Relaxed structures: La6IrP2Se3

One point defect at a time was put into La6IrP2Se3: La interstitial; H interstitial. The perfect cell has 36 atoms. Its lattice was held, and the atoms relaxed.

La6IrP2Se3 (P-1), relaxed in r2SCAN:
{"group": "P-1", "cell": {"a": 4.266, "b": 8.738, "c": 9.602, "alpha": 103.79, "beta": 102.83, "gamma": 90.0}, "sites": [["Ir", "1a", 0, 0, 0], ["La", "2i", 0.1578, 0.0901, 0.3155], ["La", "2i", 0.1708, 0.5754, 0.3417], ["La", "2i", 0.4984, 0.7626, 0.9951], ["P", "2i", 0.3341, 0.6638, 0.6679], ["Se", "1c", 0, 0.5, 0], ["Se", "2i", 0.3301, 0.1667, 0.6604]]}

La6IrP2Se3 (P-1), relaxed in PBEsol:
{"group": "P-1", "cell": {"a": 4.201, "b": 8.588, "c": 9.472, "alpha": 76.42, "beta": 77.19, "gamma": 90.0}, "sites": [["Ir", "1a", 0, 0, 0], ["La", "2i", 0.1598, 0.0905, 0.6806], ["La", "2i", 0.1707, 0.5763, 0.6587], ["La", "2i", 0.498, 0.7615, 0.005], ["P", "2i", 0.3341, 0.6644, 0.3318], ["Se", "1c", 0, 0.5, 0], ["Se", "2i", 0.3306, 0.1665, 0.3388]]}

A neutral La interstitial in La6IrP2Se3 (P-1), 36-atom cell, relaxed in r2SCAN:
37
Lattice="-2.1271 4.2656 8.4752 -9.3623 6.3984 0.0095 -9.3623 -6.3984 0.0095" pbc="T T T"
La -8.159 -0.002 0.227
La -15.925 -0.004 0.739
La -6.371 -2.396 0.774
La -6.379 2.393 0.797
Se -12.965 -0.019 1.37
Se -3.462 2.178 1.366
Se -12.827 4.244 1.379
La -9.802 -4.26 1.915
La -9.808 4.291 1.92
La -10.124 -0.062 2.326
P -6.981 -0.001 2.812
P -16.334 2.078 2.823
P -6.977 4.321 2.842
La -4.14 0.032 3.49
La -13.49 -2.12 3.604
La -13.491 2.093 3.557
Se -10.457 6.501 4.098
Se -10.473 2.135 4.183
Se -10.482 -2.234 4.264
La -7.429 2.137 4.808
La -16.799 4.243 4.794
La -7.423 6.417 4.847
P -13.986 4.288 5.508
P -13.932 -0.005 5.612
P -4.574 2.118 5.578
La -11.181 4.337 5.945
La -11.065 -0.031 6.451
La -11.071 8.525 6.459
Se -7.964 -0.047 6.97
Se -17.33 2.179 7.006
Se -7.902 4.259 6.982
La -14.275 2.176 7.641
La -4.925 4.264 7.654
La -14.289 6.361 7.653
Ir -11.515 -2.134 8.418
Ir -11.553 2.06 8.373
Ir -11.565 6.469 8.41

A neutral La interstitial in La6IrP2Se3 (P-1), 36-atom cell, relaxed in PBEsol:
37
Lattice="-2.079 4.2012 8.3321 -9.2365 6.3017 -0.0123 -9.2365 -6.3017 -0.0123" pbc="T T T"
La -8.011 0.004 0.212
La -6.249 -2.344 0.744
La -15.694 -0.003 0.688
La -6.259 2.347 0.775
Se -12.787 -0.02 1.309
Se -3.388 2.147 1.334
Se -12.629 4.179 1.329
La -9.66 -4.19 1.865
La -9.672 4.227 1.902
La -9.988 -0.065 2.254
P -16.11 2.045 2.735
P -6.875 0.001 2.753
P -6.88 4.259 2.782
La -4.061 0.03 3.414
La -13.295 -2.09 3.499
La -13.293 2.065 3.457
Se -10.302 6.413 4.005
Se -10.324 2.099 4.097
Se -10.338 -2.211 4.168
La -7.326 2.102 4.719
La -16.578 4.178 4.678
La -7.322 6.324 4.762
P -13.798 4.225 5.39
P -13.733 -0.005 5.492
P -4.498 2.083 5.48
La -11.026 4.276 5.832
La -10.901 -0.04 6.298
La -10.906 8.39 6.314
Se -7.857 -0.049 6.835
Se -17.096 2.15 6.852
Se -7.765 4.193 6.853
La -14.107 2.143 7.477
La -4.851 4.197 7.524
La -14.122 6.266 7.491
Ir -11.391 2.03 8.196
Ir -2.098 4.191 8.268
Ir -11.412 6.379 8.259

A neutral H interstitial in La6IrP2Se3 (P-1), 36-atom cell, relaxed in r2SCAN:
37
Lattice="-2.1271 4.2656 8.4752 -9.3623 6.3984 0.0095 -9.3623 -6.3984 0.0095" pbc="T T T"
Ir -9.387 2.135 0.023
La -6.582 -2.125 0.753
La -15.95 -0.01 0.763
La -6.528 2.135 0.754
Se -12.9 -0.013 1.414
Se -3.496 2.134 1.401
Se -12.898 4.277 1.414
La -9.792 -4.27 1.976
La -9.829 0.035 2.016
La -9.831 4.221 2.013
P -6.946 0.008 2.832
P -6.948 4.257 2.839
P -16.316 2.131 2.85
La -13.444 -2.13 3.598
La -4.079 0.001 3.588
La -13.452 2.13 3.594
Se -10.407 -2.126 4.223
Se -10.406 2.119 4.249
Se -10.418 6.404 4.204
La -7.356 2.127 4.87
La -16.727 4.275 4.872
La -7.377 6.394 4.87
P -13.869 0.002 5.623
P -4.491 2.134 5.616
P -13.858 4.264 5.621
La -10.989 4.255 6.428
La -10.987 8.552 6.416
La -11.019 0.002 6.48
Se -7.947 -0.001 7.059
Se -17.273 2.157 7.059
Se -7.911 4.244 7.056
H -10.216 6.405 7.323
La -14.226 2.143 7.707
La -4.863 4.256 7.699
La -14.235 6.397 7.739
Ir -11.467 2.147 8.459
Ir -20.831 4.249 8.468

A neutral H interstitial in La6IrP2Se3 (P-1), 36-atom cell, relaxed in PBEsol:
37
Lattice="-2.079 4.2012 8.3321 -9.2365 6.3017 -0.0123 -9.2365 -6.3017 -0.0123" pbc="T T T"
Ir -9.259 2.102 0.003
La -6.453 -2.097 0.73
La -15.695 -0.005 0.719
La -6.411 2.103 0.732
Se -12.71 -0.01 1.359
Se -3.438 2.101 1.372
Se -12.709 4.21 1.358
La -9.66 -4.202 1.942
La -9.686 0.023 1.961
La -9.689 4.171 1.959
P -6.848 0.005 2.766
P -16.09 2.098 2.765
P -6.851 4.199 2.772
La -13.252 -2.099 3.501
La -4.01 0 3.514
La -13.256 2.098 3.497
Se -10.259 -2.09 4.129
Se -10.267 6.307 4.111
Se -10.259 2.085 4.151
La -7.258 2.095 4.778
La -16.498 4.211 4.762
La -7.276 6.298 4.785
P -13.67 0.002 5.504
P -4.421 2.103 5.518
P -13.66 4.197 5.504
La -10.854 -0.001 6.33
La -10.829 4.19 6.294
La -10.829 8.42 6.287
Se -7.832 0 6.927
Se -17.036 2.123 6.908
Se -7.801 4.179 6.926
H -10.026 6.306 7.168
La -14.055 2.107 7.548
La -4.819 4.194 7.56
La -14.068 6.301 7.565
Ir -11.293 2.107 8.296
Ir -20.532 4.192 8.284
